Monoclinic Ta2Nb2CN3 from first principles

The starting structure is that of NbN (P6_3/mmc), with 1/4 of the N replaced by C and 1/2 of the Nb replaced by Ta in one ordered arrangement.

The geometry is from PBEsol (VASP, 520 eV cutoff) under symmetry constraints. Values from the machine-learned potential MACE-MPA-0 follow a separate relaxation.

Computing times, on virtual CPUs of a shared server
Method | k-points | One run
PBEsol (VASP) | 12×8×12 | 5.6 min on 2 CPUs
r2SCAN (VASP) | 12×8×12 | 3.3 min on 8 CPUs
MACE-MPA-0 | n/a | under 1 s on 1 CPU
One run is the wall time to compute the 8-atom cell from scratch, at fixed geometry with those k-points, plus any analysis of its bands, orbitals and charges, which differs between methods.

The density of states is a broadened average over interpolated bands, and can be 20% or more from the value at the Fermi level itself. The formation energy's elemental references include diamond-cubic C.

The crystal is monoclinic (C2/m). Its primitive cell in JSON:
{"lattice_angstrom": [[0.0, 2.9834, 0.0], [-2.1591, 0.0, 4.6901], [6.0568, -1.4917, -0.0555]], "species": ["C", "N", "N", "N", "Nb", "Nb", "Ta", "Ta"], "fractional": [[0.5, 0.5, 0.0], [0.0, 0.0, 0.0], [0.7499, 0.7482, 0.4997], [0.2501, 0.2518, 0.5003], [0.625, 0.9579, 0.25], [0.375, 0.0421, 0.75], [0.8771, 0.5448, 0.7542], [0.1229, 0.4552, 0.2458]]}

Method | Formation energy (eV/atom) | Volume per atom (Å³) | Bulk modulus (GPa) | Density of states at E_F (states/eV per atom)
PBEsol | −1.160 | 10.55 | n/a | 0.31
MACE-MPA-0 | −0.933 | 10.91 | 323 | n/a

It has no band gap in PBEsol, and the states at the Fermi level are mainly Nb d and Ta d.

At 0 K, MACE-MPA-0 finds no imaginary vibration in a supercell of 32 atoms.